Relaxed structures: Zr3Br2Cl4

In Zr3Br2Cl4, every Zr atom was replaced by Ti or Hf. Each began in the structure of Zr3Br2Cl4, and the atoms and the lattice relaxed within its symmetry.

Zr3Br2Cl4 (P3m1), unstable to distortion according to a learned potential, relaxed in rev-vdW-DF2 (Quantum ESPRESSO):
{"group": "P3m1", "cell": {"a": 3.436, "c": 20.351}, "sites": [["Br", "1b", "1/3", "2/3", 0.0883], ["Br", "1b", "1/3", "2/3", 0.9035], ["Cl", "1a", 0, 0, 0.5819], ["Cl", "1a", 0, 0, 0.7488], ["Cl", "1b", "1/3", "2/3", 0.2657], ["Cl", "1b", "1/3", "2/3", 0.4327], ["Zr", "1a", 0, 0, 0.3492], ["Zr", "1a", 0, 0, 0.9959], ["Zr", "1b", "1/3", "2/3", 0.6653]]}

Zr3Br2Cl4 (P3m1), unstable to distortion according to a learned potential, relaxed in r2SCAN+D3(BJ) (VASP):
{"group": "P3m1", "cell": {"a": 3.435, "c": 20.292}, "sites": [["Br", "1b", "1/3", "2/3", 0.088], ["Br", "1b", "1/3", "2/3", 0.9038], ["Cl", "1a", 0, 0, 0.5821], ["Cl", "1a", 0, 0, 0.7489], ["Cl", "1b", "1/3", "2/3", 0.2656], ["Cl", "1b", "1/3", "2/3", 0.4325], ["Zr", "1a", 0, 0, 0.3491], ["Zr", "1a", 0, 0, 0.9959], ["Zr", "1b", "1/3", "2/3", 0.6655]]}

Zr3Br2Cl4 (P3m1), unstable to distortion according to a learned potential, relaxed in BEEF-vdW (VASP):
{"group": "P3m1", "cell": {"a": 3.474, "c": 21.214}, "sites": [["Br", "1b", "1/3", "2/3", 0.0873], ["Br", "1b", "1/3", "2/3", 0.9091], ["Cl", "1a", 0, 0, 0.5844], ["Cl", "1a", 0, 0, 0.7456], ["Cl", "1b", "1/3", "2/3", 0.2666], ["Cl", "1b", "1/3", "2/3", 0.4278], ["Zr", "1a", 0, 0, 0.3472], ["Zr", "1a", 0, 0, 0.9982], ["Zr", "1b", "1/3", "2/3", 0.665]]}

Ti3Br2Cl4 (P3m1), unstable to distortion according to a learned potential, relaxed in rev-vdW-DF2 (Quantum ESPRESSO):
{"group": "P3m1", "cell": {"a": 3.312, "c": 19.616}, "sites": [["Br", "1b", "1/3", "2/3", 0.0844], ["Br", "1b", "1/3", "2/3", 0.9081], ["Cl", "1a", 0, 0, 0.5857], ["Cl", "1a", 0, 0, 0.7453], ["Cl", "1b", "1/3", "2/3", 0.2689], ["Cl", "1b", "1/3", "2/3", 0.4285], ["Ti", "1a", 0, 0, 0.3487], ["Ti", "1a", 0, 0, 0.9962], ["Ti", "1b", "1/3", "2/3", 0.6655]]}

Ti3Br2Cl4 (P3m1), unstable to distortion according to a learned potential, relaxed in r2SCAN+D3(BJ) (VASP):
{"group": "P3m1", "cell": {"a": 3.31, "c": 19.525}, "sites": [["Br", "1b", "1/3", "2/3", 0.0845], ["Br", "1b", "1/3", "2/3", 0.9078], ["Cl", "1a", 0, 0, 0.5854], ["Cl", "1a", 0, 0, 0.7457], ["Cl", "1b", "1/3", "2/3", 0.2685], ["Cl", "1b", "1/3", "2/3", 0.4289], ["Ti", "1a", 0, 0, 0.3488], ["Ti", "1a", 0, 0, 0.9961], ["Ti", "1b", "1/3", "2/3", 0.6656]]}

Ti3Br2Cl4 (P3m1), unstable to distortion according to a learned potential, relaxed in BEEF-vdW (VASP):
{"group": "P3m1", "cell": {"a": 3.362, "c": 20.456}, "sites": [["Br", "1b", "1/3", "2/3", 0.0837], ["Br", "1b", "1/3", "2/3", 0.9137], ["Cl", "1a", 0, 0, 0.588], ["Cl", "1a", 0, 0, 0.7422], ["Cl", "1b", "1/3", "2/3", 0.2696], ["Cl", "1b", "1/3", "2/3", 0.4237], ["Ti", "1a", 0, 0, 0.3466], ["Ti", "1a", 0, 0, 0.9987], ["Ti", "1b", "1/3", "2/3", 0.6651]]}

Hf3Br2Cl4 (P3m1), relaxed in rev-vdW-DF2 (Quantum ESPRESSO) (doubtful: two programs disagree under rev-vdW-DF2):
{"group": "P3m1", "cell": {"a": 3.371, "c": 20.468}, "sites": [["Br", "1b", "1/3", "2/3", 0.0888], ["Br", "1b", "1/3", "2/3", 0.9037], ["Cl", "1a", 0, 0, 0.5817], ["Cl", "1a", 0, 0, 0.7488], ["Cl", "1b", "1/3", "2/3", 0.2654], ["Cl", "1b", "1/3", "2/3", 0.4325], ["Hf", "1a", 0, 0, 0.3489], ["Hf", "1a", 0, 0, 0.9962], ["Hf", "1b", "1/3", "2/3", 0.6653]]}

Hf3Br2Cl4 (P3m1), relaxed in BEEF-vdW (VASP):
{"group": "P3m1", "cell": {"a": 3.399, "c": 21.356}, "sites": [["Br", "1b", "1/3", "2/3", 0.0879], ["Br", "1b", "1/3", "2/3", 0.9094], ["Cl", "1a", 0, 0, 0.5843], ["Cl", "1a", 0, 0, 0.7456], ["Cl", "1b", "1/3", "2/3", 0.2662], ["Cl", "1b", "1/3", "2/3", 0.4275], ["Hf", "1a", 0, 0, 0.3469], ["Hf", "1a", 0, 0, 0.9986], ["Hf", "1b", "1/3", "2/3", 0.6649]]}

Ti3Br2Cl4 (P3m1), held on the lattice of Zr3Br2Cl4, relaxed in HSE06+D3 (VASP):
{"group": "P3m1", "cell": {"a": 3.421, "c": 20.648}, "sites": [["Br", "1b", "1/3", "2/3", 0.0763], ["Br", "1b", "1/3", "2/3", 0.9136], ["Cl", "1a", 0, 0, 0.5925], ["Cl", "1a", 0, 0, 0.7406], ["Cl", "1b", "1/3", "2/3", 0.2749], ["Cl", "1b", "1/3", "2/3", 0.423], ["Ti", "1a", 0, 0, 0.349], ["Ti", "1a", 0, 0, 0.9949], ["Ti", "1b", "1/3", "2/3", 0.6666]]}

Ti3Br2Cl4 (P3m1), held on the lattice of Zr3Br2Cl4, relaxed in rev-vdW-DF2 (Quantum ESPRESSO):
{"group": "P3m1", "cell": {"a": 3.436, "c": 20.35}, "sites": [["Br", "1b", "1/3", "2/3", 0.0775], ["Br", "1b", "1/3", "2/3", 0.9105], ["Cl", "1a", 0, 0, 0.5906], ["Cl", "1a", 0, 0, 0.7421], ["Cl", "1b", "1/3", "2/3", 0.2744], ["Cl", "1b", "1/3", "2/3", 0.4258], ["Ti", "1a", 0, 0, 0.3501], ["Ti", "1a", 0, 0, 0.994], ["Ti", "1b", "1/3", "2/3", 0.6664]]}

Ti3Br2Cl4 (P3m1), held on the lattice of Zr3Br2Cl4, relaxed in r2SCAN+D3(BJ) (VASP):
{"group": "P3m1", "cell": {"a": 3.435, "c": 20.291}, "sites": [["Br", "1b", "1/3", "2/3", 0.0764], ["Br", "1b", "1/3", "2/3", 0.9093], ["Cl", "1a", 0, 0, 0.59], ["Cl", "1a", 0, 0, 0.742], ["Cl", "1b", "1/3", "2/3", 0.2756], ["Cl", "1b", "1/3", "2/3", 0.4277], ["Ti", "1a", 0, 0, 0.3517], ["Ti", "1a", 0, 0, 0.9928], ["Ti", "1b", "1/3", "2/3", 0.666]]}

Ti3Br2Cl4 (P3m1), held on the lattice of Zr3Br2Cl4, relaxed in BEEF-vdW (VASP):
{"group": "P3m1", "cell": {"a": 3.474, "c": 21.214}, "sites": [["Br", "1b", "1/3", "2/3", 0.0787], ["Br", "1b", "1/3", "2/3", 0.9171], ["Cl", "1a", 0, 0, 0.592], ["Cl", "1a", 0, 0, 0.7388], ["Cl", "1b", "1/3", "2/3", 0.2737], ["Cl", "1b", "1/3", "2/3", 0.4205], ["Ti", "1a", 0, 0, 0.3471], ["Ti", "1a", 0, 0, 0.9979], ["Ti", "1b", "1/3", "2/3", 0.6654]]}
